Relaxed structures: ZrN

A uniaxial stress strained ZrN along [001]. Positive strain is tensile. The atoms and the rest of the lattice relaxed, so that the only stress is the imposed one.

ZrN (Fm-3m), -0.8% uniaxial strain along [001], relaxed in PBE (Quantum ESPRESSO):
{"group": "I4/mmm", "cell": {"a": 3.253, "c": 4.557}, "sites": [["N", "2a", 0, 0, 0], ["Zr", "2b", 0, 0, 0.5]]}

ZrN (Fm-3m), -1.6% uniaxial strain along [001], relaxed in PBE (Quantum ESPRESSO):
{"group": "I4/mmm", "cell": {"a": 3.258, "c": 4.52}, "sites": [["N", "2a", 0, 0, 0], ["Zr", "2b", 0, 0, 0.5]]}

ZrN (Fm-3m), -2.4% uniaxial strain along [001], relaxed in PBE (Quantum ESPRESSO):
{"group": "I4/mmm", "cell": {"a": 3.264, "c": 4.484}, "sites": [["N", "2a", 0, 0, 0], ["Zr", "2b", 0, 0, 0.5]]}

ZrN (Fm-3m), -2.4% uniaxial strain along [001], other dimensions held, relaxed in PBE (Quantum ESPRESSO):
{"group": "I4/mmm", "cell": {"a": 3.248, "c": 4.484}, "sites": [["N", "2a", 0, 0, 0], ["Zr", "2b", 0, 0, 0.5]]}
